Relaxed structures: KSb2Se4

One point defect at a time was put into KSb2Se4: Se-on-Sb antisite (5-fold site); Sb vacancy (3-fold site); Se-on-Sb antisite (3-fold site). The perfect cell has 28 atoms. Its lattice was held, and the atoms relaxed.

A neutral Se-on-Sb antisite (5-fold site) in KSb2Se4 (P-1), 28-atom cell, spin-polarized, relaxed in PBEsol:
28
Lattice="-4.4879 6.5568 -0.0953 -5.3545 1.0857 9.2068 8.0782 7.0892 -0.0252" pbc="T T T"
K 3.294 8.297 0.412
K -2.924 7.962 0.482
Se 3.617 4.432 0.737
Se -2.615 4.181 0.779
Se 0.149 7.502 1.944
Se 6.423 7.777 1.949
Se 2.367 10.591 2.539
Se 0.716 3.678 2.833
Sb -0.113 9.858 2.995
Sb -1.816 3.096 3.06
Se -2.916 6.031 3.322
Se 3.376 6.407 3.369
Sb -5.404 5.801 4.039
Sb 0.949 6.104 4.25
Sb 3.61 8.893 4.862
Se -2.923 8.487 5.139
Se 1.184 8.603 5.711
Se -5.195 8.164 5.835
Sb -1.786 4.776 5.996
Sb 0.11 11.721 6.017
Se -4.254 4.101 6.457
Se -2.361 11.186 6.46
Se -7.884 7.118 6.952
Se -1.96 7.244 7
Se -5.427 10.408 8.279
Se 0.888 10.674 8.362
K 1.187 6.815 8.66
K -4.992 6.333 8.769

A neutral Sb vacancy (3-fold site) in KSb2Se4 (P-1), 28-atom cell, relaxed in PBEsol:
27
Lattice="-4.4879 6.5568 -0.0953 -5.3545 1.0857 9.2068 8.0782 7.0892 -0.0252" pbc="T T T"
Se -2.701 4.066 0.443
K -2.915 7.963 0.442
K 3.229 8.077 0.728
Se 3.602 4.295 0.83
Se 6.413 7.771 1.929
Se 0.168 7.497 2.109
Se 2.463 10.772 2.51
Se 0.642 3.831 2.558
Sb -1.851 3.088 2.849
Sb 0.053 9.969 3.16
Se -3.001 6.22 3.453
Se 3.507 6.322 3.51
Sb -5.506 5.876 4.184
Sb 1.034 6.156 4.212
Sb -2.679 8.545 4.923
Sb 3.824 8.802 5.109
Se 1.26 8.629 5.603
Se -5.154 8.377 5.711
Sb -1.856 4.817 6.069
Se -4.376 4.191 6.447
Se -2.021 10.727 6.94
Se -7.934 7.04 7.075
Se -1.92 7.208 7.117
Se 0.16 10.621 7.841
Se -5.403 10.386 8.298
K 1.238 6.772 8.539
K -5.037 6.581 8.601

A neutral Se-on-Sb antisite (3-fold site) in KSb2Se4 (P-1), 28-atom cell, relaxed in PBEsol:
28
Lattice="-4.4879 6.5568 -0.0953 -5.3545 1.0857 9.2068 8.0782 7.0892 -0.0252" pbc="T T T"
K -2.962 7.875 0.475
K 3.291 8.147 0.529
Se -2.688 4.32 0.808
Se 3.619 4.27 0.783
Se 6.416 7.83 1.899
Se 0.175 7.468 1.984
Se 2.449 10.596 2.54
Se 0.688 3.782 2.648
Sb -1.8 3.108 3.049
Sb -0.011 9.847 3.074
Se -2.942 6.126 3.355
Se 3.398 6.292 3.532
Sb -5.402 5.872 4.135
Sb 0.895 6.123 4.217
Sb 3.621 8.912 4.75
Sb -2.616 8.671 4.946
Se -5.138 8.272 5.683
Se 1.243 8.578 5.706
Sb -1.756 4.819 6.043
Se -0.199 11.934 6.314
Se -4.272 4.138 6.368
Se -2.638 10.813 6.47
Se -7.627 7.142 6.808
Se -1.848 7.2 7.114
Se -5.515 10.245 8.297
Se 0.707 10.855 8.321
K -4.944 6.371 8.69
K 1.156 6.638 8.671
